Monoclinic La4AgZn2Al from first principles

La4AgZn2Al was modelled from La4AgZn2Al (R-3m) by rearranging the Al and Ag atoms into a pattern of space group C2/m.

The geometry is from PBEsol (our DFT code, 420 eV cutoff) under symmetry constraints. Single-point runs followed with the hybrid HSE06 (our DFT code) and the hybrid HSE12s (our DFT code). Values from the machine-learned potential PET-OMAD-S follow a separate relaxation.

Computing times, on virtual CPUs of a shared AMD EPYC server
Method | k-points | One run
PBEsol (our DFT code) | 4×4×4 | 2.9 min on 2 CPUs
r2SCAN (VASP) | 4×4×4 | not given
HSE06 (our DFT code) | 4×4×4 | 1.8 min on 16 CPUs
HSE12s (our DFT code) | 4×4×4 | 84 s on 16 CPUs
PET-OMAD-S | n/a | under 1 s on 1 CPU
One run is the wall time to compute the 24-atom cell from scratch, at fixed geometry with those k-points, plus any analysis of its bands, orbitals and charges, which differs between methods.

HSE06 tends to make a metal's bands too wide and its moments too large, so a GGA is often nearer to measurement. HSE12s tends to make a metal's bands too wide and its moments too large, so a GGA is often nearer to measurement. HSE12s is a refit of the screened hybrid HSE06, with more exact exchange of half the range. The density of states is a broadened average over interpolated bands, and can be 20% or more from the value at the Fermi level itself. The k-mesh alone can make changes of about 3% in the density of states, so its trend here is hardly resolved.

{"space_group": "C2/m (No. 12)", "abc_angstrom": [9.11, 15.828, 9.105], "angles": [90, 109.14, 90], "sites": [["Al", "4h", 0, 0.1652, 0.5], ["Ag", "2d", 0, 0.5, 0.5], ["Zn", "4i", 0.2361, 0, 0.745], ["Zn", "8j", 0.245, 0.1674, 0.2523], ["Ag", "4g", 0, 0.3319, 0], ["Al", "2a", 0, 0, 0], ["La", "4i", 0.1298, 0, 0.376], ["La", "8j", 0.1236, 0.3329, 0.3744], ["La", "8j", 0.374, 0.3339, 0.1241], ["La", "4i", 0.375, 0, 0.1243]]}

Property | Method and value
Formation energy (eV/atom) | PBEsol gives −0.274, PET-OMAD-S gives −0.365
Volume per atom (Å³) | PBEsol gives 25.84, PET-OMAD-S gives 25.45
Density of states within 0.4 eV of E_F (states/eV per atom) | PBEsol gives 0.93, HSE06 gives 0.73, HSE12s gives 0.77

It has no band gap in PBEsol, and the states at the Fermi level are mainly La d. It has none in HSE06 or HSE12s either.

At 0 K, PET-OMAD-S finds a vibration that is very soft or unstable.